Relaxed structures: TaAl3

In TaAl3, one Ta atom in 9 was replaced by Ni or Zn. All runs used one cell of 36 atoms, in which the atoms and the lattice relaxed.

Ni substituting for Ta in TaAl3 (I4/mmm), 1 in 9, relaxed in r2SCAN:
{"group": "I4/mmm", "cell": {"a": 11.512, "c": 8.427}, "sites": [["Al", "2b", 0, 0, 0.5], ["Al", "4d", 0, 0.5, 0.25], ["Al", "8h", 0.1617, 0.1617, 0], ["Al", "8j", 0, 0.3328, 0.5], ["Al", "16k", 0.1668, 0.3332, 0.25], ["Al", "16n", 0, 0.1671, 0.2469], ["Ni", "2a", 0, 0, 0], ["Ta", "8h", 0.1653, 0.1653, 0.5], ["Ta", "8i", 0, 0.3348, 0]]}

Ni substituting for Ta in TaAl3 (I4/mmm), 1 in 9, relaxed in PBEsol:
{"group": "I4/mmm", "cell": {"a": 11.497, "c": 8.422}, "sites": [["Al", "2b", 0, 0, 0.5], ["Al", "4d", 0, 0.5, 0.25], ["Al", "8h", 0.1614, 0.1614, 0], ["Al", "8j", 0, 0.3328, 0.5], ["Al", "16k", 0.1669, 0.3331, 0.25], ["Al", "16n", 0, 0.1672, 0.247], ["Ni", "2a", 0, 0, 0], ["Ta", "8h", 0.1652, 0.1652, 0.5], ["Ta", "8i", 0, 0.3348, 0]]}

Ni substituting for Ta in TaAl3 (I4/mmm), 1 in 9, relaxed in r2SCAN+rVV10:
{"group": "I4/mmm", "cell": {"a": 11.494, "c": 8.413}, "sites": [["Al", "2b", 0, 0, 0.5], ["Al", "4d", 0, 0.5, 0.25], ["Al", "8h", 0.1616, 0.1616, 0], ["Al", "8j", 0, 0.3328, 0.5], ["Al", "16k", 0.1668, 0.3332, 0.25], ["Al", "16n", 0, 0.1671, 0.2469], ["Ni", "2a", 0, 0, 0], ["Ta", "8h", 0.1653, 0.1653, 0.5], ["Ta", "8i", 0, 0.3348, 0]]}

Ni substituting for Ta in TaAl3 (I4/mmm), 1 in 9, relaxed in HSE06:
{"group": "I4/mmm", "cell": {"a": 11.513, "c": 8.456}, "sites": [["Al", "2b", 0, 0, 0.5], ["Al", "4d", 0, 0.5, 0.25], ["Al", "8h", 0.1617, 0.1617, 0], ["Al", "8j", 0, 0.3328, 0.5], ["Al", "16k", 0.1668, 0.3332, 0.25], ["Al", "16n", 0, 0.1672, 0.2477], ["Ni", "2a", 0, 0, 0], ["Ta", "8h", 0.1652, 0.1652, 0.5], ["Ta", "8i", 0, 0.3344, 0]]}

Zn substituting for Ta in TaAl3 (I4/mmm), 1 in 9, relaxed in r2SCAN:
{"group": "I4/mmm", "cell": {"a": 11.578, "c": 8.441}, "sites": [["Al", "2b", 0, 0, 0.5], ["Al", "4d", 0, 0.5, 0.25], ["Al", "8h", 0.1672, 0.1672, 0], ["Al", "8j", 0, 0.3332, 0.5], ["Al", "16k", 0.1669, 0.3331, 0.25], ["Al", "16n", 0, 0.1693, 0.2482], ["Ta", "8h", 0.1645, 0.1645, 0.5], ["Ta", "8i", 0, 0.3342, 0], ["Zn", "2a", 0, 0, 0]]}

Zn substituting for Ta in TaAl3 (I4/mmm), 1 in 9, relaxed in PBEsol:
{"group": "I4/mmm", "cell": {"a": 11.564, "c": 8.437}, "sites": [["Al", "2b", 0, 0, 0.5], ["Al", "4d", 0, 0.5, 0.25], ["Al", "8h", 0.167, 0.167, 0], ["Al", "8j", 0, 0.3333, 0.5], ["Al", "16k", 0.1669, 0.3331, 0.25], ["Al", "16n", 0, 0.1694, 0.2484], ["Ta", "8h", 0.1644, 0.1644, 0.5], ["Ta", "8i", 0, 0.3342, 0], ["Zn", "2a", 0, 0, 0]]}

Zn substituting for Ta in TaAl3 (I4/mmm), 1 in 9, relaxed in r2SCAN+rVV10:
{"group": "I4/mmm", "cell": {"a": 11.559, "c": 8.427}, "sites": [["Al", "2b", 0, 0, 0.5], ["Al", "4d", 0, 0.5, 0.25], ["Al", "8h", 0.1671, 0.1671, 0], ["Al", "8j", 0, 0.3332, 0.5], ["Al", "16k", 0.1668, 0.3332, 0.25], ["Al", "16n", 0, 0.1692, 0.2482], ["Ta", "8h", 0.1645, 0.1645, 0.5], ["Ta", "8i", 0, 0.3342, 0], ["Zn", "2a", 0, 0, 0]]}

Zn substituting for Ta in TaAl3 (I4/mmm), 1 in 9, relaxed in HSE06:
{"group": "I4/mmm", "cell": {"a": 11.589, "c": 8.468}, "sites": [["Al", "2b", 0, 0, 0.5], ["Al", "4d", 0, 0.5, 0.25], ["Al", "8h", 0.168, 0.168, 0], ["Al", "8j", 0, 0.3334, 0.5], ["Al", "16k", 0.1669, 0.3331, 0.25], ["Al", "16n", 0, 0.1696, 0.2488], ["Ta", "8h", 0.1643, 0.1643, 0.5], ["Ta", "8i", 0, 0.334, 0], ["Zn", "2a", 0, 0, 0]]}
